Computed properties of Nb2AgC (P63/mmc)

Nb2AgC was built from Nb2CuC (P63/mmc) by replacing Cu by Ag.

The geometry is from r2SCAN (VASP, 520 eV cutoff) under symmetry constraints. Single-point runs followed with RPA@r2SCAN (VASP). Values from PBEsol (GPAW) and the machine-learned potential MACE-MPA-0 follow a separate relaxation.

Computing times, on virtual CPUs of a shared Intel Xeon server
Method | k-points | One run
r2SCAN (VASP) | 15×15×3 | not given
PBEsol (GPAW) | 15×15×3 | 2.4 min on 2 CPUs
MS-B86bl (VASP) | 15×15×3 | not given
RPA@r2SCAN (VASP) | n/a | not given
MACE-MPA-0 | n/a | under 1 s on 1 CPU
One run is the wall time to compute the 8-atom cell from scratch, at fixed geometry with those k-points, plus any analysis of its bands, orbitals and charges, which differs between methods. The RPA's time for a cell covers about twenty starts of its program, on the primitive cell and several k-meshes, which count as one run.

The formation energy's elemental references include diamond-cubic C. The RPA's numerical error is about 5 meV per atom in a crystal with a clear gap and 15 in one without, or at times three times that, so it doesn't resolve smaller differences. The density of states is a broadened average over interpolated bands, and can be 20% or more from the value at the Fermi level itself.

data_Nb2AgC
_symmetry_space_group_name_H-M 'P63/mmc'
_symmetry_Int_Tables_number 194
_cell_length_a 3.124
_cell_length_b 3.124
_cell_length_c 14.365
_cell_angle_alpha 90
_cell_angle_beta 90
_cell_angle_gamma 120
loop_
_atom_site_label
_atom_site_fract_x
_atom_site_fract_y
_atom_site_fract_z
C1 0 0 0
Ag1 0.3333 0.6667 0.25
Nb1 0.6667 0.3333 0.0834

Property | r2SCAN | PBEsol | RPA@r2SCAN | MACE-MPA-0
Formation energy (eV/atom) | −0.303 | −0.305 | −0.260 | −0.267
Volume per atom (Å³) | 15.18 | 14.74 | n/a | 15.16
Bulk modulus (GPa) | n/a | n/a | n/a | 133
Density of states at E_F (states/eV per atom) | 0.52 | 0.53 | n/a | n/a

It has no band gap in r2SCAN, and the states at the Fermi level are mainly Nb d.

At 0 K, MACE-MPA-0 finds no imaginary vibration in a supercell of 32 atoms.